Relaxed structures: AgSO4

In AgSO4, one O atom in 16 was replaced by N or Se. All runs used one cell of 24 atoms, in which the atoms and the lattice relaxed.

AgSO4 (I-4), relaxed in HSE12s:
{"group": "I-4", "cell": {"a": 5.879, "c": 4.897}, "sites": [["Ag", "2a", 0, 0, 0], ["O", "8g", 0.1273, 0.3385, 0.9192], ["S", "2d", 0, 0.5, 0.75]]}

AgSO4 (I-4), relaxed in HSE06:
{"group": "I-4", "cell": {"a": 5.906, "c": 4.957}, "sites": [["Ag", "2a", 0, 0, 0], ["O", "8g", 0.1284, 0.3384, 0.918], ["S", "2d", 0, 0.5, 0.75]]}

N substituting for O in AgSO4 (I-4), 1 in 16, relaxed in r2SCAN:
24
Lattice="-5.6966 -0.074 5.3081 -0.0808 -5.5399 -5.3235 5.77 0.0102 5.4102" pbc="T T T"
O -0.591 -3.772 -2.162
S 0.105 -2.776 -1.313
O 0.634 -3.397 -0.088
O 3.558 -4.728 0.628
Ag -0.316 -5.21 0.693
N -2.221 -4.426 0.652
O -2.123 -1.323 1.638
Ag -3.047 -3.133 2.079
O -3.724 -5.05 2.432
O 2.211 -4.987 2.619
O -0.668 -3.637 3.233
Ag 3.141 -3.1 3.283
O -4.504 -2.149 3.282
O 1.277 -2.131 3.279
S 0.096 -2.654 4.038
O 4.826 -1.722 4.406
O -0.729 -1.524 4.435
Ag -0.127 -5.426 4.993
O 0.63 -3.419 5.228
O -3.846 -0.797 5.696
O 1.638 -0.631 5.958
S -2.921 -0.169 6.613
S 2.807 -0.112 6.721
O -1.856 -1.078 7.062

N substituting for O in AgSO4 (I-4), 1 in 16, relaxed in PBEsol:
24
Lattice="-5.5162 -0.0774 5.4773 -0.1645 -5.5625 -5.5825 5.728 0.0396 5.7342" pbc="T T T"
O 1.719 -4.97 -3.018
O -0.741 -3.614 -2.3
S 0.045 -2.729 -1.399
O 0.623 -3.497 -0.278
Ag -0.287 -5.225 0.744
N -2.186 -4.459 0.76
O 3.669 -4.792 0.886
O -2.016 -1.429 1.774
Ag -3.006 -3.184 2.177
O 2.246 -5.03 2.83
Ag 2.998 -2.94 3.042
O 1.055 -2.167 3.107
O -4.344 -2.124 3.347
O -0.808 -3.706 3.581
S 0.097 -2.659 4.156
O -0.633 -1.534 4.718
O 4.864 -1.579 4.773
Ag 0.107 -5.361 5.083
O 0.909 -3.413 5.205
O -3.697 -0.835 5.99
O 1.761 -0.595 6.35
S -2.831 -0.157 6.947
S 2.923 -0.136 7.177
O -1.793 -1.087 7.502

Se substituting for O in AgSO4 (I-4), 1 in 16, relaxed in r2SCAN:
24
Lattice="-6.1645 -0.2314 5.3359 -0.0793 -5.659 -5.1649 6.0036 0.0861 5.1592" pbc="T T T"
O -0.817 -3.543 -2.242
S 0.071 -2.744 -1.377
O -0.815 -1.851 -0.558
O 0.854 -3.645 -0.478
Ag 0.045 -5.562 -0.071
Se -2.149 -4.463 0.465
O 3.882 -4.846 0.603
O -2.338 -1.26 1.938
O 1.997 -4.961 2.072
Ag -3.384 -3.1 2.226
O -4.168 -5.116 2.393
O -5.15 -2.141 3.2
Ag 2.982 -3.12 3.276
O 0.879 -2.344 3.338
O -1.179 -3.67 3.538
S -0.167 -2.881 4.226
O -0.848 -1.741 4.935
Ag -0.327 -5.726 5.255
O 0.496 -3.755 5.263
O 2.126 -0.753 5.299
O -4.216 -1.011 5.674
S 2.944 -0.091 6.358
S -3.349 -0.396 6.676
O -2.5 -1.324 7.377

Se substituting for O in AgSO4 (I-4), 1 in 16, relaxed in PBEsol:
24
Lattice="-6.1466 -0.1965 5.4916 -0.084 -5.6598 -5.3585 5.991 0.1232 5.3176" pbc="T T T"
O -0.823 -3.539 -2.293
S 0.081 -2.729 -1.435
O -0.813 -1.807 -0.64
O 0.852 -3.622 -0.506
Ag 0.015 -5.507 -0.108
Se -2.149 -4.382 0.451
O 3.887 -4.814 0.581
O -2.339 -1.276 1.949
O 2.028 -4.879 2.094
Ag -3.389 -3.084 2.226
O -4.154 -5.071 2.388
O -5.096 -2.125 3.281
Ag 3.006 -3.171 3.441
O 0.974 -2.344 3.537
O -1.131 -3.639 3.624
S -0.154 -2.84 4.364
O -0.87 -1.659 4.979
Ag -0.337 -5.655 5.394
O 0.418 -3.687 5.488
O 2.078 -0.685 5.501
O -4.243 -0.927 5.805
S 2.934 -0.039 6.548
S -3.347 -0.348 6.824
O -2.519 -1.325 7.495
